Tetragonal TaNb2Mn3 from first principles

The starting structure is a calculated one from the Alexandria database (agm005788115).

How was it computed?
Our DFT code relaxed the cell in r2SCAN, with our DFT code's soft PAW datasets, plane waves to 500 eV, Gaussian smearing of 0.1 eV. A copy was also relaxed with the hybrid HSE06 (our DFT code), PBEsol (our DFT code) and the machine-learned potential PET-OMat-S.

Computing times, on virtual CPUs of a shared AMD EPYC server
Method | k-points | One run
r2SCAN (our DFT code) | 13×13×4 | 42 s on 1 CPU
r2SCAN (VASP) | 13×13×4 | not given
PBEsol (our DFT code) | 13×13×4 | 47 s on 1 CPU
r2SCAN+SOC (VASP) | 13×13×4 | not given
r2SCAN (our DFT code, second run) | 13×13×4 | 30 s on 1 CPU
MS-PBEl (VASP) | 13×13×4 | not given
HSEsol (our DFT code) | 11×11×3 | 45 s on 4 CPUs
HSE06 (our DFT code) | 11×11×3 | 38 s on 4 CPUs
PET-OMat-S | n/a | under 1 s on 1 CPU
One run is the wall time to compute the 6-atom cell from scratch, at fixed geometry with those k-points, plus any analysis of its bands, orbitals and charges, which differs between methods.

The properties listed below are for a state with no moment on Mn. The formation energy's elemental references include antiferromagnetic fcc Mn. HSE06 tends to make a metal's bands too wide and its moments too large, so a GGA is often nearer to measurement. The density of states is a broadened average over interpolated bands, and can be 20% or more from the value at the Fermi level itself.

What does the calculation predict?
Property | Method and value
Formation energy (eV/atom) | r2SCAN gives −0.044, HSE06 gives 0.465, PBEsol gives −0.194, PET-OMat-S gives −0.188
Volume per atom (Å³) | r2SCAN gives 14.17, HSE06 gives 14.11, PBEsol gives 13.87, PET-OMat-S gives 14.44
Bulk modulus (GPa) | PBEsol gives 246, PET-OMat-S gives 216
Density of states at E_F (states/eV per atom) | r2SCAN gives 0.29, HSE06 gives 0.18, PBEsol gives 0.34
Shear modulus (GPa) | PBEsol gives 103, PET-OMat-S gives 94
Debye temperature from elasticity (K) | PBEsol gives 433, PET-OMat-S gives 416

It has no band gap in r2SCAN. It has none in HSEsol or HSE06 either.

What is known of its stability?
At 0 K, r2SCAN finds no imaginary vibration at the zone centre.

Where are the atoms?
The crystal is tetragonal (P4/mmm). Its primitive cell in POSCAR format:
TaNb2Mn3
1.0
3.0495 0 0
0 3.0495 0
0 0 9.1455
Mn Nb Ta
3 2 1
Direct
0.5 0.5 0.5
0.5 0.5 0.1662
0.5 0.5 0.8338
0 0 0.3332
0 0 0.6668
0 0 0